Trigonal InSbSe2 from first principles

The starting structure is a calculated one from the Alexandria database (agm002239302).

We optimised the atoms and lattice with plane-wave r2SCAN in VASP, keeping the symmetry. For comparison we relaxed it with PBEsol (Quantum ESPRESSO), the machine-learned potential PET-OMat-S and LAK (VASP).

Computing times, on virtual CPUs of a shared Intel Xeon server
Method | k-points | One run
r2SCAN (VASP) | 10×10×10 | not given
r2SCAN (GPAW) | 10×10×10 | 5.4 min on 8 CPUs
PBEsol (Quantum ESPRESSO) | 10×10×10 | not given
LAK (VASP) | 10×10×10 | not given
HSE06 (VASP) | 6×6×6 | not given
PET-OMat-S | n/a | under 1 s on 1 CPU
One run is the wall time to compute the 4-atom cell from scratch, at fixed geometry with those k-points, plus any analysis of its bands, orbitals and charges, which differs between methods.

The crystal is trigonal (R-3m). Its primitive cell in JSON:
{"lattice_angstrom": [[-4.1998, 0.0, 0.0], [2.0999, -3.6372, 0.0], [2.0999, 1.2124, 7.1335]], "species": ["Se", "Se", "In", "Sb"], "fractional": [[0.4864, 0.2432, 0.7296], [0.5136, 0.7568, 0.2704], [0.0, 0.0, 0.0], [0.0, 0.5, 0.5]]}

In has 6 Se at 3.10 Å; Sb has 6 Se at 2.93 Å.

At 0 K, PBEsol finds no imaginary vibration at the zone centre.

Property | r2SCAN | PBEsol | PET-OMat-S | LAK
Formation energy (eV/atom) | −0.320 | −0.297 | −0.310 | −0.290
Volume per atom (Å³) | 27.24 | 26.04 | 28.09 | 30.25
Bulk modulus (GPa) | n/a | 47 | 44 | n/a
Shear modulus (GPa) | n/a | 22 | 17 | n/a
Debye temperature from elasticity (K) | n/a | 211 | 188 | n/a
Highest TO phonon at Γ (cm⁻¹) | n/a | 142 | 144 | n/a

It has no band gap in r2SCAN. GAM in the program VASP disagrees on the formation energy, giving −0.163 eV/atom.